Relaxed structures: Cu2P

In Cu2P, every Cu atom was replaced by Ni, Zn or Pd. Each began in the structure of Cu2P, and the atoms and the lattice relaxed within its symmetry.

Cu2P (Fm-3m), relaxed in SG4 (VASP):
{"group": "Fm-3m", "cell": {"a": 5.411}, "sites": [["Cu", "8c", 0.25, 0.25, 0.25], ["P", "4a", 0, 0, 0]]}

Cu2P (Fm-3m), relaxed in LDA (GPAW):
{"group": "Fm-3m", "cell": {"a": 5.37}, "sites": [["Cu", "8c", 0.25, 0.25, 0.25], ["P", "4a", 0, 0, 0]]}

Cu2P (Fm-3m), relaxed in r2SCAN+rVV10 (our DFT code):
{"group": "Fm-3m", "cell": {"a": 5.427}, "sites": [["Cu", "8c", 0.25, 0.25, 0.25], ["P", "4a", 0, 0, 0]]}

Cu2P (Fm-3m), relaxed in HSE06 (our DFT code):
{"group": "Fm-3m", "cell": {"a": 5.49}, "sites": [["Cu", "8c", 0.25, 0.25, 0.25], ["P", "4a", 0, 0, 0]]}

Ni2P (Fm-3m), relaxed in LDA (GPAW):
{"group": "Fm-3m", "cell": {"a": 5.145}, "sites": [["Ni", "8c", 0.25, 0.25, 0.25], ["P", "4a", 0, 0, 0]]}

Ni2P (Fm-3m), relaxed in r2SCAN+rVV10 (our DFT code):
{"group": "Fm-3m", "cell": {"a": 5.189}, "sites": [["Ni", "8c", 0.25, 0.25, 0.25], ["P", "4a", 0, 0, 0]]}

Ni2P (Fm-3m), relaxed in HSE06 (our DFT code):
{"group": "Fm-3m", "cell": {"a": 5.187}, "sites": [["Ni", "8c", 0.25, 0.25, 0.25], ["P", "4a", 0, 0, 0]]}

Zn2P (Fm-3m), unstable to distortion according to a learned potential, relaxed in r2SCAN (our DFT code):
{"group": "Fm-3m", "cell": {"a": 5.903}, "sites": [["P", "4a", 0, 0, 0], ["Zn", "8c", 0.25, 0.25, 0.25]]}

Zn2P (Fm-3m), unstable to distortion according to a learned potential, relaxed in PBEsol (our DFT code):
{"group": "Fm-3m", "cell": {"a": 5.86}, "sites": [["P", "4a", 0, 0, 0], ["Zn", "8c", 0.25, 0.25, 0.25]]}

Zn2P (Fm-3m), unstable to distortion according to a learned potential, relaxed in LDA (GPAW):
{"group": "Fm-3m", "cell": {"a": 5.787}, "sites": [["P", "4a", 0, 0, 0], ["Zn", "8c", 0.25, 0.25, 0.25]]}

Zn2P (Fm-3m), unstable to distortion according to a learned potential, relaxed in r2SCAN+rVV10 (our DFT code):
{"group": "Fm-3m", "cell": {"a": 5.876}, "sites": [["P", "4a", 0, 0, 0], ["Zn", "8c", 0.25, 0.25, 0.25]]}

Zn2P (Fm-3m), unstable to distortion according to a learned potential, relaxed in HSE06 (our DFT code):
{"group": "Fm-3m", "cell": {"a": 5.971}, "sites": [["P", "4a", 0, 0, 0], ["Zn", "8c", 0.25, 0.25, 0.25]]}

Pd2P (Fm-3m), relaxed in SG4 (VASP):
{"group": "Fm-3m", "cell": {"a": 5.641}, "sites": [["P", "4a", 0, 0, 0], ["Pd", "8c", 0.25, 0.25, 0.25]]}

Pd2P (Fm-3m), relaxed in LDA (GPAW):
{"group": "Fm-3m", "cell": {"a": 5.613}, "sites": [["P", "4a", 0, 0, 0], ["Pd", "8c", 0.25, 0.25, 0.25]]}

Pd2P (Fm-3m), relaxed in r2SCAN+rVV10 (our DFT code):
{"group": "Fm-3m", "cell": {"a": 5.67}, "sites": [["P", "4a", 0, 0, 0], ["Pd", "8c", 0.25, 0.25, 0.25]]}

Pd2P (Fm-3m), held on the lattice of Cu2P, relaxed in LDA (GPAW):
{"group": "Fm-3m", "cell": {"a": 5.37}, "sites": [["P", "4a", 0, 0, 0], ["Pd", "8c", 0.25, 0.25, 0.25]]}

Pd2P (Fm-3m), held on the lattice of Cu2P, relaxed in r2SCAN+rVV10 (our DFT code):
{"group": "Fm-3m", "cell": {"a": 5.427}, "sites": [["P", "4a", 0, 0, 0], ["Pd", "8c", 0.25, 0.25, 0.25]]}

Pd2P (Fm-3m), held on the lattice of Cu2P, relaxed in HSE06 (our DFT code):
{"group": "Fm-3m", "cell": {"a": 5.489}, "sites": [["P", "4a", 0, 0, 0], ["Pd", "8c", 0.25, 0.25, 0.25]]}
